Relaxed structures: SrMg2FeH8

In SrMg2FeH8, every Fe atom was replaced by Ca, Cd or Sn. Each began in the structure of SrMg2FeH8, and the atoms and the lattice relaxed within its symmetry.

SrMg2CaH8 (P-3m1), held on the lattice of SrMg2FeH8, relaxed in PBE (GPAW):
{"group": "P-3m1", "cell": {"a": 4.491, "c": 6.578}, "sites": [["Ca", "1a", 0, 0, 0], ["H", "2d", "1/3", "2/3", 0.5075], ["H", "6i", 0.1876, 0.3751, 0.7842], ["Mg", "2d", "1/3", "2/3", 0.2382], ["Sr", "1b", 0, 0, 0.5]]}
